Nd3Co3GaAl8 (Pm-3m)

The starting structure is that of TbOsGa3 (Pm-3m), with Tb replaced by Nd, Os replaced by Co, and the Ga on one of its sites replaced by Al.

VASP relaxed the atoms and the lattice in PBE, with PBE PAW potentials (Al, Co, Ga_d, Nd_3), a 520 eV cutoff, Gaussian smearing of 0.1 eV and 4×4×4 k-points along the computed cell's own vectors. The spins are collinear and spin–orbit coupling is left out, so no moment has an orbital part. An atom's moment is the part within a sphere round it, so the atoms' moments needn't add up to the cell's.

Computing times, on virtual CPUs of a shared server
Method | k-points | Work | Runs | Total CPU time
PBE (VASP) | 4×4×4 | 1 cell of 15 atoms, relaxed | 3 | 23 min
A total includes any relaxation, mostly from another method's geometry, and further runs for band edges, spin states, other properties or references, whose cells and meshes can differ.

The 4f electrons of Nd are frozen in the core, as in Nd³⁺, so no computed moment includes theirs. By Hund's rules the free ion has 3.27 μB, from spin and orbit together, and a crystal's field can lower that. The PBE formation energy is against the pure elements, each relaxed by the same method, and has no fitted corrections. In a test on known compounds, such values lay typically 0.05 eV per atom from measured enthalpies, and over 0.18 in one case of ten. It doesn't show whether the crystal is stable against other compounds.

Net spin moment of the 15-atom cell, without the 4f electrons of Nd: PBE gives 0.00 μB
Formation energy: PBE gives −0.404 eV/atom
Volume: PBE gives 17.91 Å³ per atom

In PBE the state given has no atom with a moment of 0.1 μB or more, and no gap or one of under 0.1 eV. Its spins started with sizes of 2.5 μB on Co. The crystal was first relaxed from a start with parallel spins, and one other pattern of signs was then tried at that geometry. That ended with much the same moments as the first. An order that wasn't tried may lie lower. The relaxation kept the symmetry of the atoms and their starting spins. Any distortions of under 0.02 Å were then averaged out.

The crystal is cubic (Pm-3m). Its 15-atom cell in POSCAR format:
Nd3Co3GaAl8
1.0
6.453 0 0
0 6.453 0
0 0 6.453
Al Co Ga Nd
8 3 1 3
Direct
0.7045 0.7045 0.7045
0.7045 0.2955 0.7045
0.2955 0.7045 0.7045
0.7045 0.7045 0.2955
0.7045 0.2955 0.2955
0.2955 0.2955 0.2955
0.2955 0.7045 0.2955
0.2955 0.2955 0.7045
0 0.5 0.5
0.5 0.5 0
0.5 0 0.5
0 0 0
0.5 0 0
0 0 0.5
0 0.5 0

Spin moments in μB, without the 4f electrons of Nd, in the same order of atoms:
PBE: 0.00 0.00 0.00 0.00 0.00 0.00 0.00 0.00 0.00 0.00 0.00 0.00 0.00 0.00 0.00